Relaxed structures: In2Ga3As2Sb3

Biaxial strain was applied to In2Ga3As2Sb3 in the (0001) plane. Positive strain is tensile. Indices refer to the conventional cell of the ordered crystal (R3m). The atoms and the rest of the lattice relaxed, so that the only stress is the imposed one.

In2Ga3As2Sb3 (R3m), relaxed in GAM (VASP):
{"group": "R3m", "cell": {"a": 4.465, "c": 54.716}, "sites": [["As", "3a", 0, 0, 0.2488], ["As", "3a", 0, 0, 0.8491], ["Ga", "3a", 0, 0, 0.403], ["Ga", "3a", 0, 0, 0.5957], ["Ga", "3a", 0, 0, 0.8029], ["In", "3a", 0, 0, 0.199], ["In", "3a", 0, 0, 0.9998], ["Sb", "3a", 0, 0, 0.0529], ["Sb", "3a", 0, 0, 0.4529], ["Sb", "3a", 0, 0, 0.6458]]}

In2Ga3As2Sb3 (R3m), -0.8% biaxial strain in the (0001) plane, relaxed in r2SCAN (VASP):
{"group": "R3m", "cell": {"a": 4.297, "c": 53.417}, "sites": [["As", "3a", 0, 0, 0.151], ["As", "3a", 0, 0, 0.7511], ["Ga", "3a", 0, 0, 0.1969], ["Ga", "3a", 0, 0, 0.4047], ["Ga", "3a", 0, 0, 0.5967], ["In", "3a", 0, 0, 0.8008], ["In", "3a", 0, 0, 0.9998], ["Sb", "3a", 0, 0, 0.3549], ["Sb", "3a", 0, 0, 0.5471], ["Sb", "3a", 0, 0, 0.947]]}

In2Ga3As2Sb3 (R3m), -0.8% biaxial strain in the (0001) plane, relaxed in PBEsol (VASP):
{"group": "R3m", "cell": {"a": 4.281, "c": 53.235}, "sites": [["As", "3a", 0, 0, 0.249], ["As", "3a", 0, 0, 0.849], ["Ga", "3a", 0, 0, 0.4032], ["Ga", "3a", 0, 0, 0.5953], ["Ga", "3a", 0, 0, 0.8031], ["In", "3a", 0, 0, 0.0003], ["In", "3a", 0, 0, 0.1993], ["Sb", "3a", 0, 0, 0.0529], ["Sb", "3a", 0, 0, 0.4528], ["Sb", "3a", 0, 0, 0.6451]]}

In2Ga3As2Sb3 (R3m), -0.8% biaxial strain in the (0001) plane, relaxed in GAM (VASP):
{"group": "R3m", "cell": {"a": 4.429, "c": 54.885}, "sites": [["As", "3a", 0, 0, 0.2488], ["As", "3a", 0, 0, 0.849], ["Ga", "3a", 0, 0, 0.4031], ["Ga", "3a", 0, 0, 0.5958], ["Ga", "3a", 0, 0, 0.803], ["In", "3a", 0, 0, 0.1991], ["In", "3a", 0, 0, 0], ["Sb", "3a", 0, 0, 0.0529], ["Sb", "3a", 0, 0, 0.4528], ["Sb", "3a", 0, 0, 0.6456]]}

In2Ga3As2Sb3 (R3m), +0.8% biaxial strain in the (0001) plane, relaxed in r2SCAN (VASP):
{"group": "R3m", "cell": {"a": 4.366, "c": 53.0}, "sites": [["As", "3a", 0, 0, 0.1507], ["As", "3a", 0, 0, 0.751], ["Ga", "3a", 0, 0, 0.197], ["Ga", "3a", 0, 0, 0.4048], ["Ga", "3a", 0, 0, 0.5969], ["In", "3a", 0, 0, 0.0001], ["In", "3a", 0, 0, 0.8011], ["Sb", "3a", 0, 0, 0.3546], ["Sb", "3a", 0, 0, 0.5469], ["Sb", "3a", 0, 0, 0.9469]]}

In2Ga3As2Sb3 (R3m), +0.8% biaxial strain in the (0001) plane, relaxed in PBEsol (VASP):
{"group": "R3m", "cell": {"a": 4.35, "c": 52.777}, "sites": [["As", "3a", 0, 0, 0.2492], ["As", "3a", 0, 0, 0.8493], ["Ga", "3a", 0, 0, 0.4029], ["Ga", "3a", 0, 0, 0.5952], ["Ga", "3a", 0, 0, 0.8029], ["In", "3a", 0, 0, 0.199], ["In", "3a", 0, 0, 0.9999], ["Sb", "3a", 0, 0, 0.0531], ["Sb", "3a", 0, 0, 0.4531], ["Sb", "3a", 0, 0, 0.6455]]}

In2Ga3As2Sb3 (R3m), +0.8% biaxial strain in the (0001) plane, relaxed in GAM (VASP):
{"group": "R3m", "cell": {"a": 4.5, "c": 54.542}, "sites": [["As", "3a", 0, 0, 0.1508], ["As", "3a", 0, 0, 0.7511], ["Ga", "3a", 0, 0, 0.1971], ["Ga", "3a", 0, 0, 0.4043], ["Ga", "3a", 0, 0, 0.5971], ["In", "3a", 0, 0, 0.0003], ["In", "3a", 0, 0, 0.8011], ["Sb", "3a", 0, 0, 0.3541], ["Sb", "3a", 0, 0, 0.547], ["Sb", "3a", 0, 0, 0.947]]}

In2Ga3As2Sb3 (R3m), +1.6% biaxial strain in the (0001) plane, relaxed in r2SCAN (VASP):
{"group": "R3m", "cell": {"a": 4.4, "c": 52.797}, "sites": [["As", "3a", 0, 0, 0.2491], ["As", "3a", 0, 0, 0.8494], ["Ga", "3a", 0, 0, 0.4029], ["Ga", "3a", 0, 0, 0.5952], ["Ga", "3a", 0, 0, 0.8029], ["In", "3a", 0, 0, 0.1988], ["In", "3a", 0, 0, 0.9997], ["Sb", "3a", 0, 0, 0.0532], ["Sb", "3a", 0, 0, 0.4532], ["Sb", "3a", 0, 0, 0.6456]]}

In2Ga3As2Sb3 (R3m), +1.6% biaxial strain in the (0001) plane, relaxed in PBEsol (VASP):
{"group": "R3m", "cell": {"a": 4.384, "c": 52.553}, "sites": [["As", "3a", 0, 0, 0.2493], ["As", "3a", 0, 0, 0.8495], ["Ga", "3a", 0, 0, 0.4028], ["Ga", "3a", 0, 0, 0.5951], ["Ga", "3a", 0, 0, 0.8028], ["In", "3a", 0, 0, 0.1989], ["In", "3a", 0, 0, 0.9997], ["Sb", "3a", 0, 0, 0.0531], ["Sb", "3a", 0, 0, 0.4532], ["Sb", "3a", 0, 0, 0.6456]]}

In2Ga3As2Sb3 (R3m), +1.6% biaxial strain in the (0001) plane, relaxed in GAM (VASP):
{"group": "R3m", "cell": {"a": 4.536, "c": 54.38}, "sites": [["As", "3a", 0, 0, 0.249], ["As", "3a", 0, 0, 0.8493], ["Ga", "3a", 0, 0, 0.4028], ["Ga", "3a", 0, 0, 0.5957], ["Ga", "3a", 0, 0, 0.8028], ["In", "3a", 0, 0, 0.1988], ["In", "3a", 0, 0, 0.9995], ["Sb", "3a", 0, 0, 0.053], ["Sb", "3a", 0, 0, 0.453], ["Sb", "3a", 0, 0, 0.6461]]}

In2Ga3As2Sb3 (R3m), +1.6% biaxial strain in the (0001) plane, other dimensions held, relaxed in r2SCAN (VASP):
{"group": "R3m", "cell": {"a": 4.4, "c": 53.206}, "sites": [["As", "3a", 0, 0, 0.249], ["As", "3a", 0, 0, 0.8493], ["Ga", "3a", 0, 0, 0.403], ["Ga", "3a", 0, 0, 0.5953], ["Ga", "3a", 0, 0, 0.803], ["In", "3a", 0, 0, 0.1989], ["In", "3a", 0, 0, 0.9998], ["Sb", "3a", 0, 0, 0.0531], ["Sb", "3a", 0, 0, 0.4532], ["Sb", "3a", 0, 0, 0.6455]]}

In2Ga3As2Sb3 (R3m), +1.6% biaxial strain in the (0001) plane, other dimensions held, relaxed in PBEsol (VASP):
{"group": "R3m", "cell": {"a": 4.384, "c": 53.003}, "sites": [["As", "3a", 0, 0, 0.2492], ["As", "3a", 0, 0, 0.8493], ["Ga", "3a", 0, 0, 0.4029], ["Ga", "3a", 0, 0, 0.5953], ["Ga", "3a", 0, 0, 0.8029], ["In", "3a", 0, 0, 0.1989], ["In", "3a", 0, 0, 0.9998], ["Sb", "3a", 0, 0, 0.0531], ["Sb", "3a", 0, 0, 0.4531], ["Sb", "3a", 0, 0, 0.6456]]}

In2Ga3As2Sb3 (R3m), +1.6% biaxial strain in the (0001) plane, other dimensions held, relaxed in GAM (VASP):
{"group": "R3m", "cell": {"a": 4.536, "c": 54.715}, "sites": [["As", "3a", 0, 0, 0.2489], ["As", "3a", 0, 0, 0.8492], ["Ga", "3a", 0, 0, 0.4029], ["Ga", "3a", 0, 0, 0.5957], ["Ga", "3a", 0, 0, 0.8028], ["In", "3a", 0, 0, 0.1988], ["In", "3a", 0, 0, 0.9996], ["Sb", "3a", 0, 0, 0.053], ["Sb", "3a", 0, 0, 0.453], ["Sb", "3a", 0, 0, 0.646]]}
